Cd2Zn2Se2TeS (P3)

Cd2Zn2Se2TeS was modelled from CdZnSeTe (P3m1; itself made from CdSe by substitution) by making a 1 + 1 superlattice of Te and S (0001) planes (on the ordered crystal's own axes), then rearranging the S and Te atoms into a pattern of space group P3.

How was it computed?
PBEsol: plane-wave DFT (GPAW), gave the structure
r2SCAN0: hybrid DFT (VASP), at the PBEsol geometry

Computing times, on virtual CPUs of a shared server
Method | k-points | One run
PBEsol (GPAW) | 4×4×2 | 5.3 min on 8 CPUs
GLLB-SC (GPAW) | 4×4×2 | 2.4 min on 8 CPUs
r2SCAN0 (VASP) | 2×2×1 | not given
One run is the wall time to compute the 24-atom cell from scratch, at fixed geometry with those k-points, plus any analysis of its bands, orbitals and charges, which differs between methods.

Spin-orbit coupling is left out of the properties listed below, though the crystal holds Te. The formation energy's elemental references include the S8 molecule.

Where are the atoms?
Trigonal, P3 (No. 143), with a = 7.179 Å, c = 13.716 Å
Zn 3d (0.3606, 0.0266, 0.2543), 3d (0.3609, 0.0005, 0.7466)
Se 3d (0.3439, 0.0044, 0.4321), 3d (0.3447, 0.0071, 0.9247)
Cd 1c (2/3, 1/3, 0.5147), 1b (1/3, 2/3, 0.5091), 1a (0, 0, 0.4930), 1c (2/3, 1/3, 0.0110), 1b (1/3, 2/3, 0.9947), 1a (0, 0, 0.9886)
S 1c (2/3, 1/3, 0.1962), 1c (2/3, 1/3, 0.6975), 1b (1/3, 2/3, 0.6953)
Te 1b (1/3, 2/3, 0.1950), 1a (0, 0, 0.1925), 1a (0, 0, 0.6943)

What is known of its stability?
At 0 K, the machine-learned potential PET-MAD-S 1.6+D3(BJ) finds no imaginary vibration at the zone centre.

What does the calculation predict?
Property | PBEsol | r2SCAN0
Band gap (eV) | 0.85 | 2.99
Formation energy (eV/atom) | −0.556 | n/a
Volume per atom (Å³) | 25.51 | n/a

In PBEsol the gap is direct in this ordered cell; the valence edge is mainly Se p and Te p. The machine-learned potential PET-MAD-S 1.6+D3(BJ) disagrees on the formation energy, giving −0.739 eV/atom.